Relaxed structures: Ge4SSeTe2

Shear strain was applied to Ge4SSeTe2 between [100] and [010]. The strain is the decrease of the right angle between them, in hundredths of a radian. Indices refer to the conventional cell of the ordered crystal (Pm). Only the atoms relaxed in the strained cells.

Ge4SSeTe2 (Pm), relaxed in rev-vdW-DF2 (Quantum ESPRESSO):
{"group": "Pm", "cell": {"a": 4.524, "b": 4.0, "c": 11.235, "beta": 90.57}, "sites": [["Ge", "1a", 0.6002, 0, 0.3631], ["Ge", "1a", 0.9179, 0, 0.8836], ["Ge", "1b", 0.1308, 0.5, 0.1269], ["Ge", "1b", 0.4103, 0.5, 0.6206], ["S", "1a", 0.473, 0, 0.1534], ["Se", "1b", 0.978, 0.5, 0.3474], ["Te", "1a", 0.9915, 0, 0.6389], ["Te", "1b", 0.4984, 0.5, 0.8661]]}

Ge4SSeTe2 (Pm), +1.12% shear strain between [100] and [010], relaxed in rev-vdW-DF2 (Quantum ESPRESSO):
8
Lattice="4.5229 0.0256 -0.0019 0.0222 4.0002 0 -0.1086 -0.0006 11.2321" pbc="T T T"
Ge 0.588 2.006 1.425
S 2.144 4.003 1.722
Se 4.397 2.014 3.9
Ge 2.674 0.019 4.077
Ge 1.8 2.005 6.97
Te 4.415 0.038 7.174
Te 2.172 2.025 9.728
Ge 4.079 4.017 9.924

Ge4SSeTe2 (Pm), +2.25% shear strain between [100] and [010], relaxed in rev-vdW-DF2 (Quantum ESPRESSO):
8
Lattice="4.5229 0.0514 -0.0019 0.0446 4.0002 0 -0.1086 -0.0012 11.2321" pbc="T T T"
Ge 0.599 2.011 1.424
S 2.166 4.006 1.722
Se 4.407 2.029 3.9
Ge 2.673 0.039 4.077
Ge 1.812 2.009 6.971
Te 4.416 0.076 7.174
Te 2.184 2.05 9.728
Ge 4.102 4.034 9.923

Ge4SSeTe2 (Pm), +3.38% shear strain between [100] and [010], relaxed in rev-vdW-DF2 (Quantum ESPRESSO):
8
Lattice="4.5229 0.0772 -0.0019 0.0669 4.0002 0 -0.1086 -0.0018 11.2321" pbc="T T T"
Ge 0.609 2.017 1.424
S 2.188 4.009 1.722
Se 4.417 2.044 3.899
Ge 2.672 0.059 4.077
Ge 1.823 2.013 6.97
Te 4.417 0.113 7.175
Te 2.197 2.074 9.727
Ge 4.125 4.05 9.925
